Relaxed structures: InSb4Te7

Biaxial strain was applied to InSb4Te7 in the (0001) plane. Positive strain is tensile. Indices refer to the conventional cell of the ordered crystal (P-3m1). The atoms and the rest of the lattice relaxed, so that the only stress is the imposed one.

InSb4Te7 (P-3m1), relaxed in rev-vdW-DF2 (VASP):
{"group": "P-3m1", "cell": {"a": 4.328, "c": 23.8}, "sites": [["In", "1a", 0, 0, 0], ["Sb", "2d", "1/3", "2/3", 0.1611], ["Sb", "2d", "1/3", "2/3", 0.4167], ["Te", "1b", 0, 0, 0.5], ["Te", "2c", 0, 0, 0.2335], ["Te", "2d", "1/3", "2/3", 0.6556], ["Te", "2d", "1/3", "2/3", 0.9221]]}

InSb4Te7 (P-3m1), -1.6% biaxial strain in the (0001) plane, relaxed in r2SCAN+D3(BJ) (VASP):
{"group": "P-3m1", "cell": {"a": 4.219, "c": 24.573}, "sites": [["In", "1a", 0, 0, 0], ["Sb", "2d", "1/3", "2/3", 0.1572], ["Sb", "2d", "1/3", "2/3", 0.4186], ["Te", "1b", 0, 0, 0.5], ["Te", "2c", 0, 0, 0.2277], ["Te", "2d", "1/3", "2/3", 0.6517], ["Te", "2d", "1/3", "2/3", 0.9249]]}

InSb4Te7 (P-3m1), -1.6% biaxial strain in the (0001) plane, relaxed in rev-vdW-DF2 (VASP):
{"group": "P-3m1", "cell": {"a": 4.259, "c": 24.253}, "sites": [["In", "1a", 0, 0, 0], ["Sb", "2d", "1/3", "2/3", 0.1606], ["Sb", "2d", "1/3", "2/3", 0.4171], ["Te", "1b", 0, 0, 0.5], ["Te", "2c", 0, 0, 0.233], ["Te", "2d", "1/3", "2/3", 0.6551], ["Te", "2d", "1/3", "2/3", 0.9224]]}

InSb4Te7 (P-3m1), -0.8% biaxial strain in the (0001) plane, relaxed in r2SCAN+D3(BJ) (VASP):
{"group": "P-3m1", "cell": {"a": 4.253, "c": 24.366}, "sites": [["In", "1a", 0, 0, 0], ["Sb", "2d", "1/3", "2/3", 0.1573], ["Sb", "2d", "1/3", "2/3", 0.4185], ["Te", "1b", 0, 0, 0.5], ["Te", "2c", 0, 0, 0.2278], ["Te", "2d", "1/3", "2/3", 0.6518], ["Te", "2d", "1/3", "2/3", 0.9248]]}

InSb4Te7 (P-3m1), -0.8% biaxial strain in the (0001) plane, relaxed in rev-vdW-DF2 (VASP):
{"group": "P-3m1", "cell": {"a": 4.294, "c": 24.029}, "sites": [["In", "1a", 0, 0, 0], ["Sb", "2d", "1/3", "2/3", 0.1608], ["Sb", "2d", "1/3", "2/3", 0.4169], ["Te", "1b", 0, 0, 0.5], ["Te", "2c", 0, 0, 0.2332], ["Te", "2d", "1/3", "2/3", 0.6553], ["Te", "2d", "1/3", "2/3", 0.9222]]}

InSb4Te7 (P-3m1), +0.8% biaxial strain in the (0001) plane, relaxed in r2SCAN+D3(BJ) (VASP):
{"group": "P-3m1", "cell": {"a": 4.322, "c": 23.93}, "sites": [["In", "1a", 0, 0, 0], ["Sb", "2d", "1/3", "2/3", 0.1578], ["Sb", "2d", "1/3", "2/3", 0.4182], ["Te", "1b", 0, 0, 0.5], ["Te", "2c", 0, 0, 0.2282], ["Te", "2d", "1/3", "2/3", 0.6522], ["Te", "2d", "1/3", "2/3", 0.9245]]}

InSb4Te7 (P-3m1), +0.8% biaxial strain in the (0001) plane, relaxed in rev-vdW-DF2 (VASP):
{"group": "P-3m1", "cell": {"a": 4.363, "c": 23.562}, "sites": [["In", "1a", 0, 0, 0], ["Sb", "2d", "1/3", "2/3", 0.1613], ["Sb", "2d", "1/3", "2/3", 0.4165], ["Te", "1b", 0, 0, 0.5], ["Te", "2c", 0, 0, 0.2337], ["Te", "2d", "1/3", "2/3", 0.6558], ["Te", "2d", "1/3", "2/3", 0.922]]}

InSb4Te7 (P-3m1), +1.6% biaxial strain in the (0001) plane, relaxed in r2SCAN+D3(BJ) (VASP):
{"group": "P-3m1", "cell": {"a": 4.356, "c": 23.69}, "sites": [["In", "1a", 0, 0, 0], ["Sb", "2d", "1/3", "2/3", 0.1582], ["Sb", "2d", "1/3", "2/3", 0.418], ["Te", "1b", 0, 0, 0.5], ["Te", "2c", 0, 0, 0.2284], ["Te", "2d", "1/3", "2/3", 0.6525], ["Te", "2d", "1/3", "2/3", 0.9244]]}

InSb4Te7 (P-3m1), +1.6% biaxial strain in the (0001) plane, relaxed in rev-vdW-DF2 (VASP):
{"group": "P-3m1", "cell": {"a": 4.398, "c": 23.32}, "sites": [["In", "1a", 0, 0, 0], ["Sb", "2d", "1/3", "2/3", 0.1616], ["Sb", "2d", "1/3", "2/3", 0.4164], ["Te", "1b", 0, 0, 0.5], ["Te", "2c", 0, 0, 0.2339], ["Te", "2d", "1/3", "2/3", 0.6561], ["Te", "2d", "1/3", "2/3", 0.9219]]}

InSb4Te7 (P-3m1), +1.6% biaxial strain in the (0001) plane, other dimensions held, relaxed in r2SCAN+D3(BJ) (VASP):
{"group": "P-3m1", "cell": {"a": 4.356, "c": 24.157}, "sites": [["In", "1a", 0, 0, 0], ["Sb", "2d", "1/3", "2/3", 0.1564], ["Sb", "2d", "1/3", "2/3", 0.419], ["Te", "1b", 0, 0, 0.5], ["Te", "2c", 0, 0, 0.2255], ["Te", "2d", "1/3", "2/3", 0.6503], ["Te", "2d", "1/3", "2/3", 0.9252]]}

InSb4Te7 (P-3m1), +1.6% biaxial strain in the (0001) plane, other dimensions held, relaxed in rev-vdW-DF2 (VASP):
{"group": "P-3m1", "cell": {"a": 4.398, "c": 23.801}, "sites": [["In", "1a", 0, 0, 0], ["Sb", "2d", "1/3", "2/3", 0.1604], ["Sb", "2d", "1/3", "2/3", 0.4172], ["Te", "1b", 0, 0, 0.5], ["Te", "2c", 0, 0, 0.2316], ["Te", "2d", "1/3", "2/3", 0.6541], ["Te", "2d", "1/3", "2/3", 0.9223]]}
